Relaxed structures: Mg2Zn3S4Se

One point defect at a time was put into Mg2Zn3S4Se: Zn vacancy (site 3 of 3); S-on-Se antisite. The perfect cell has 40 atoms. Its lattice was held, and the atoms relaxed.

Mg2Zn3S4Se (R3m), relaxed in PBEsol (VASP):
{"group": "R3m", "cell": {"a": 3.897, "c": 48.176}, "sites": [["Mg", "3a", 0, 0, 0.135], ["Mg", "3a", 0, 0, 0.9967], ["S", "3a", 0, 0, 0.0842], ["S", "3a", 0, 0, 0.2159], ["S", "3a", 0, 0, 0.4861], ["S", "3a", 0, 0, 0.9459], ["Se", "3a", 0, 0, 0.6853], ["Zn", "3a", 0, 0, 0.2641], ["Zn", "3a", 0, 0, 0.5343], ["Zn", "3a", 0, 0, 0.7358]]}

A neutral Zn vacancy (site 3 of 3) in Mg2Zn3S4Se (R3m), 40-atom cell, spin-polarized, relaxed in PBEsol (VASP):
{"group": "R3m", "cell": {"a": 7.794, "c": 48.176}, "sites": [["Mg", "3a", 0, 0, 0.0046], ["Mg", "3a", 0, 0, 0.8644], ["Mg", "9b", 0.0002, 0.5001, 0.8642], ["Mg", "9b", 0.0009, 0.5004, 0.0051], ["S", "3a", 0, 0, 0.055], ["S", "3a", 0, 0, 0.5138], ["S", "3a", 0, 0, 0.7828], ["S", "3a", 0, 0, 0.9157], ["S", "9b", 0.0006, 0.5003, 0.5135], ["S", "9b", 0.0007, 0.5004, 0.7843], ["S", "9b", 0.0056, 0.5028, 0.055], ["S", "9b", 0.1667, 0.3334, 0.2489], ["Se", "3a", 0, 0, 0.3144], ["Se", "9b", 0.0007, 0.5004, 0.3147], ["Zn", "3a", 0, 0, 0.2638], ["Zn", "3a", 0, 0, 0.4653], ["Zn", "9b", 0.0001, 0.5001, 0.2639], ["Zn", "9b", 0.0059, 0.503, 0.4648], ["Zn", "9b", 0.1694, 0.3388, 0.0693]]}

A neutral S-on-Se antisite in Mg2Zn3S4Se (R3m), 40-atom cell, relaxed in PBEsol (VASP):
{"group": "R3m", "cell": {"a": 7.794, "c": 48.176}, "sites": [["Mg", "3a", 0, 0, 0.0035], ["Mg", "3a", 0, 0, 0.8648], ["Mg", "9b", 0.0011, 0.5006, 0.8654], ["Mg", "9b", 0.0096, 0.5048, 0.0023], ["S", "3a", 0, 0, 0.0543], ["S", "3a", 0, 0, 0.315], ["S", "3a", 0, 0, 0.5144], ["S", "3a", 0, 0, 0.7835], ["S", "3a", 0, 0, 0.9157], ["S", "9b", 0.0014, 0.5007, 0.0534], ["S", "9b", 0.0023, 0.5011, 0.9165], ["S", "9b", 0.1668, 0.3337, 0.8472], ["S", "9b", 0.167, 0.334, 0.1173], ["Se", "9b", 0.0002, 0.5001, 0.3149], ["Zn", "3a", 0, 0, 0.2664], ["Zn", "3a", 0, 0, 0.4661], ["Zn", "3a", 0, 0, 0.735], ["Zn", "9b", 0.0003, 0.5002, 0.4656], ["Zn", "9b", 0.1669, 0.3338, 0.5977], ["Zn", "9b", 0.1672, 0.3344, 0.0691]]}
